Crystal record: CsNaPb2Br6 (P4/mmm)

This crystal was built from CsRbPb2I6 (P4/mmm; itself made from CsPbI3 by substitution) by replacing Rb by Na, then replacing I by Br.

Method
We optimised the atoms and lattice with plane-wave PBEsol in VASP, keeping the symmetry. We then ran the hybrid HSE06@PBE (GPAW) on the result. For comparison we relaxed it with the machine-learned potential PET-OMat-S+D3(BJ).

Computing times, on virtual CPUs of a shared server
Method | k-points | One run
PBEsol (VASP) | 4×4×2 | not given
rSCAN (GPAW) | 4×4×2 | 3 min on 6 CPUs
HSE06@PBE (GPAW) | 2×2×1 | 57 s on 2 CPUs
PET-OMat-S+D3(BJ) | n/a | 1.7 s on 1 CPU
One run is the wall time to compute the 10-atom cell from scratch, at fixed geometry with those k-points, plus any analysis of its bands, orbitals and charges, which differs between methods.

A machine-learned potential finds that this structure, once disturbed, distorts and gains at least 88 meV per atom. Spin-orbit coupling is left out of the properties listed below, though the crystal holds Pb. The formation energy's elemental references include the Br2 molecule.

Structure
The crystal is tetragonal (P4/mmm). Its primitive cell in extended XYZ format, in Å:
10
Lattice="5.8573 0 0 0 5.8573 0 0 0 11.7252" pbc="T T T"
Na 2.929 2.929 0
Br 0 0 0
Br 0 2.929 8.955
Br 2.929 0 8.955
Br 0 0 5.863
Br 0 2.929 2.77
Br 2.929 0 2.77
Cs 2.929 2.929 5.863
Pb 0 0 8.823
Pb 0 0 2.902

Stability
At 0 K, PBEsol finds it unstable, with imaginary vibration at the zone centre (down to 77i cm⁻¹).

Properties
Property | Method and value
Band gap (eV) | PBEsol gives 1.47, HSE06@PBE gives 2.14
Formation energy (eV/atom) | PBEsol gives −1.239, PET-OMat-S+D3(BJ) gives −1.369
Volume per atom (Å³) | PBEsol gives 40.23, PET-OMat-S+D3(BJ) gives 42.37
Bulk modulus (GPa) | PET-OMat-S+D3(BJ) gives 19
Harmonic-mean electron mass (m_e) | PBEsol gives 0.208

In PBEsol the gap is direct; the valence edge is mainly Br p and Pb s; the conduction edge is mainly Pb p.